Computed properties of Ca3SbPO8 (R3m)

Ca3SbPO8 was modelled from Ca3P2O8 (R-3m) by replacing 50% of the P by As in an ordered pattern, then replacing As by Sb.

How was it computed?
Structure relaxed by PBEsol in the program VASP. Also run on that structure: the hybrid HSE06@PBE (GPAW). Relaxed separately: the machine-learned potential SevenNet-0.

Computing times, on virtual CPUs of a shared server
Method | k-points | One run
PBEsol (VASP) | 6×6×6 | not given
LAK (VASP) | 6×6×6 | not given
HSE06@PBE (GPAW) | 3×3×3 | 5.7 min on 4 CPUs
SevenNet-0 | n/a | under 1 s on 1 CPU
One run is the wall time to compute the 13-atom cell from scratch, at fixed geometry with those k-points, plus any analysis of its bands, orbitals and charges, which differs between methods.

A machine-learned potential finds that this structure, once disturbed, distorts and gains at least 62 meV per atom. The formation energy's elemental references include orthorhombic P.

What does the calculation predict?
Method | Band gap (eV) | Formation energy (eV/atom) | Volume per atom (Å³) | Harmonic-mean electron mass (m_e)
PBEsol | 3.01 | −2.511 | 13.02 | 0.456
HSE06@PBE | 4.92 | n/a | n/a | n/a
SevenNet-0 | n/a | −2.458 | 13.55 | n/a

In PBEsol the gap is direct; the valence edge is mainly O p; the conduction edge is mainly O p, Sb s and O s.

What is known of its stability?
At 0 K, SevenNet-0 finds it unstable, with imaginary vibration at the zone centre (down to 192i cm⁻¹).

Where are the atoms?
data_Ca3SbPO8
_symmetry_space_group_name_H-M 'R3m'
_symmetry_Int_Tables_number 160
_cell_length_a 5.597
_cell_length_b 5.597
_cell_length_c 18.715
_cell_angle_alpha 90
_cell_angle_beta 90
_cell_angle_gamma 120
loop_
_atom_site_label
_atom_site_fract_x
_atom_site_fract_y
_atom_site_fract_z
O1 0.0275 0.5138 0.2356
O2 0.1489 0.2977 0.1018
O3 0 0 0.308
O4 0 0 0.68
Sb1 0 0 0.4064
P1 0 0 0.597
Ca1 0 0 0.997
Ca2 0 0 0.1968
Ca3 0 0 0.8027

Sb has 4 O at 1.84 to 1.87 Å; P has 4 O at 1.55 to 1.57 Å.